Relaxed structures: Cd4ZnS5

The amount of N in Cd4ZnS5 was varied, by putting it in place of one S atom (next to 4 Cd) in cells of 30 and 10 atoms. In each cell the atoms and the lattice relaxed.

Cd4ZnS5 (I-4), relaxed in PBEsol+D3(BJ) (GPAW):
{"group": "I-4", "cell": {"a": 8.957, "c": 5.678}, "sites": [["Cd", "8g", 0.1015, 0.2047, 0.75], ["S", "2a", 0, 0, 0], ["S", "8g", 0.0927, 0.69, 0.4825], ["Zn", "2c", 0, 0.5, 0.25]]}

Cd4ZnS5 (I-4), relaxed in BEEF-vdW (VASP):
{"group": "I-4", "cell": {"a": 9.281, "c": 5.879}, "sites": [["Cd", "8g", 0.1015, 0.2046, 0.7503], ["S", "2a", 0, 0, 0], ["S", "8g", 0.0925, 0.6895, 0.4822], ["Zn", "2c", 0, 0.5, 0.25]]}

Cd4ZnS5 (I-4), relaxed in PBEsol+D3 (SIESTA):
{"group": "I-4", "cell": {"a": 9.002, "c": 5.704}, "sites": [["Cd", "8g", 0.1012, 0.2045, 0.7501], ["S", "2a", 0, 0, 0], ["S", "8g", 0.0931, 0.6905, 0.4831], ["Zn", "2c", 0, 0.5, 0.25]]}

N substituting for S (next to 4 Cd) in Cd4ZnS5 (I-4), 6.67% N, spin-polarized, relaxed in r2SCAN (VASP):
{"group": "I-4", "cell": {"a": 9.046, "c": 17.214}, "sites": [["Cd", "8g", 0.088, 0.177, 0.9271], ["Cd", "8g", 0.0979, 0.209, 0.5831], ["Cd", "8g", 0.1066, 0.2063, 0.2512], ["N", "2a", 0, 0, 0], ["S", "4e", 0, 0, 0.334], ["S", "8g", 0.0856, 0.6923, 0.8293], ["S", "8g", 0.0899, 0.6944, 0.1591], ["S", "8g", 0.1009, 0.6871, 0.4942], ["Zn", "2d", 0, 0.5, 0.75], ["Zn", "4f", 0, 0.5, 0.0835]]}

N substituting for S (next to 4 Cd) in Cd4ZnS5 (I-4), 6.67% N, spin-polarized, relaxed in PBEsol (VASP) (doubtful):
{"group": "I-4", "cell": {"a": 8.987, "c": 17.02}, "sites": [["Cd", "8g", 0.0879, 0.1773, 0.9278], ["Cd", "8g", 0.0988, 0.2085, 0.5831], ["Cd", "8g", 0.1061, 0.2062, 0.2508], ["N", "2a", 0, 0, 0], ["S", "4e", 0, 0, 0.3338], ["S", "8g", 0.0858, 0.6927, 0.8295], ["S", "8g", 0.0909, 0.6949, 0.1592], ["S", "8g", 0.1001, 0.6874, 0.4946], ["Zn", "2d", 0, 0.5, 0.75], ["Zn", "4f", 0, 0.5, 0.0839]]}

N substituting for S (next to 4 Cd) in Cd4ZnS5 (I-4), 6.67% N, spin-polarized, relaxed in BEEF-vdW (VASP):
{"group": "I-4", "cell": {"a": 9.188, "c": 17.493}, "sites": [["Cd", "8g", 0.0883, 0.1773, 0.9269], ["Cd", "8g", 0.0979, 0.2084, 0.5832], ["Cd", "8g", 0.1066, 0.2061, 0.2511], ["N", "2a", 0, 0, 0], ["S", "4e", 0, 0, 0.3338], ["S", "8g", 0.0865, 0.6922, 0.8294], ["S", "8g", 0.09, 0.6943, 0.1593], ["S", "8g", 0.1007, 0.6874, 0.4943], ["Zn", "2d", 0, 0.5, 0.75], ["Zn", "4f", 0, 0.5, 0.0836]]}

N substituting for S (next to 4 Cd) in Cd4ZnS5 (I-4), 6.67% N, spin-polarized, relaxed in PBEsol+D3 (SIESTA) (doubtful):
{"group": "I-4", "cell": {"a": 8.928, "c": 16.899}, "sites": [["Cd", "8g", 0.0889, 0.1779, 0.9279], ["Cd", "8g", 0.098, 0.2082, 0.5836], ["Cd", "8g", 0.1066, 0.2062, 0.2505], ["N", "2a", 0, 0, 0], ["S", "4e", 0, 0, 0.3332], ["S", "8g", 0.0851, 0.6935, 0.8302], ["S", "8g", 0.0917, 0.696, 0.1595], ["S", "8g", 0.1006, 0.6888, 0.4947], ["Zn", "2d", 0, 0.5, 0.75], ["Zn", "4f", 0, 0.5, 0.0839]]}

N substituting for S (next to 4 Cd) in Cd4ZnS5 (I-4), 20% N, relaxed in r2SCAN (VASP):
{"group": "I-4", "cell": {"a": 8.834, "c": 5.667}, "sites": [["Cd", "8g", 0.0889, 0.8181, 0.7823], ["N", "2a", 0, 0, 0], ["S", "8g", 0.0937, 0.3055, 0.485], ["Zn", "2c", 0, 0.5, 0.25]]}

N substituting for S (next to 4 Cd) in Cd4ZnS5 (I-4), 20% N, relaxed in PBEsol (VASP):
{"group": "I-4", "cell": {"a": 8.769, "c": 5.614}, "sites": [["Cd", "8g", 0.0893, 0.8182, 0.782], ["N", "2a", 0, 0, 0], ["S", "8g", 0.0939, 0.3051, 0.4861], ["Zn", "2c", 0, 0.5, 0.25]]}

N substituting for S (next to 4 Cd) in Cd4ZnS5 (I-4), 20% N, relaxed in PBEsol+D3(BJ) (GPAW):
{"group": "I-4", "cell": {"a": 8.66, "c": 5.55}, "sites": [["Cd", "8g", 0.0891, 0.8183, 0.7821], ["N", "2a", 0, 0, 0], ["S", "8g", 0.094, 0.3046, 0.487], ["Zn", "2c", 0, 0.5, 0.25]]}

N substituting for S (next to 4 Cd) in Cd4ZnS5 (I-4), 20% N, relaxed in BEEF-vdW (VASP):
{"group": "I-4", "cell": {"a": 8.98, "c": 5.759}, "sites": [["Cd", "8g", 0.0894, 0.818, 0.7822], ["N", "2a", 0, 0, 0], ["S", "8g", 0.0937, 0.3055, 0.4852], ["Zn", "2c", 0, 0.5, 0.25]]}

N substituting for S (next to 4 Cd) in Cd4ZnS5 (I-4), 20% N, relaxed in PBEsol+D3 (SIESTA):
{"group": "I-4", "cell": {"a": 8.706, "c": 5.593}, "sites": [["Cd", "8g", 0.0903, 0.8178, 0.782], ["N", "2a", 0, 0, 0], ["S", "8g", 0.0936, 0.3039, 0.488], ["Zn", "2c", 0, 0.5, 0.25]]}
